Orthorhombic Cu7Zn2Ga2 from first principles

The starting structure is a calculated one from the Alexandria database (agm005571008).

How was it computed?
Our DFT code relaxed the cell in r2SCAN, with our DFT code's soft PAW datasets, plane waves to 500 eV, Gaussian smearing of 0.1 eV. That geometry also served for the hybrid HSE06 (our DFT code). A copy was also relaxed with PBEsol (our DFT code) and the machine-learned potential MACE-MPA-0.

Computing times, on virtual CPUs of a shared AMD EPYC server
Method | k-points | One run
r2SCAN (our DFT code) | 9×9×9 | 2.4 min on 2 CPUs
r2SCAN (VASP) | 9×9×9 | not given
PBEsol (our DFT code) | 9×9×9 | 3 min on 1 CPU
MS-B86bl (VASP) | 9×9×9 | not given
r2SCAN+rVV10 (our DFT code) | 9×9×9 | 74 s on 2 CPUs
HSE06 (our DFT code) | 9×9×9 | 1.7 min on 16 CPUs
MACE-MPA-0 | n/a | under 1 s on 1 CPU
One run is the wall time to compute the 11-atom cell from scratch, at fixed geometry with those k-points, plus any analysis of its bands, orbitals and charges, which differs between methods.

HSE06 tends to make a metal's bands too wide and its moments too large, so a GGA is often nearer to measurement. The density of states is a broadened average over interpolated bands, and can be 20% or more from the value at the Fermi level itself.

Where are the atoms?
The crystal is orthorhombic (Imm2). Its primitive cell in POSCAR format:
Cu7Zn2Ga2
1.0
-3.9803 0 0
0 0 -6.3833
1.9902 -5.5218 -3.1916
Cu Zn Ga
7 2 2
Direct
0 0.0029 0
0.1538 0.1383 0.3076
0.8462 0.4459 0.6924
0.3504 0.1619 0.7008
0.6496 0.8627 0.2992
0.3578 0.7403 0.7155
0.6422 0.4558 0.2845
0 0.5904 0
0.5 0.295 0
0.2018 0.6091 0.4036
0.7982 0.0128 0.5964

What is known of its stability?
At 0 K, PBEsol finds it unstable, with imaginary vibration at the zone centre (down to 35i cm⁻¹).

What does the calculation predict?
Property | Method and value
Formation energy (eV/atom) | r2SCAN gives −0.042, PBEsol gives −0.049, MACE-MPA-0 gives −0.048
Volume per atom (Å³) | r2SCAN gives 12.75, PBEsol gives 12.59, MACE-MPA-0 gives 13.31
Density of states within 0.4 eV of E_F (states/eV per atom) | r2SCAN gives 0.26, HSE06 gives 0.22, PBEsol gives 0.27
Highest phonon at Γ (cm⁻¹) | PBEsol gives 252, MACE-MPA-0 gives 238

It has no band gap in r2SCAN. It has none in HSE06 either.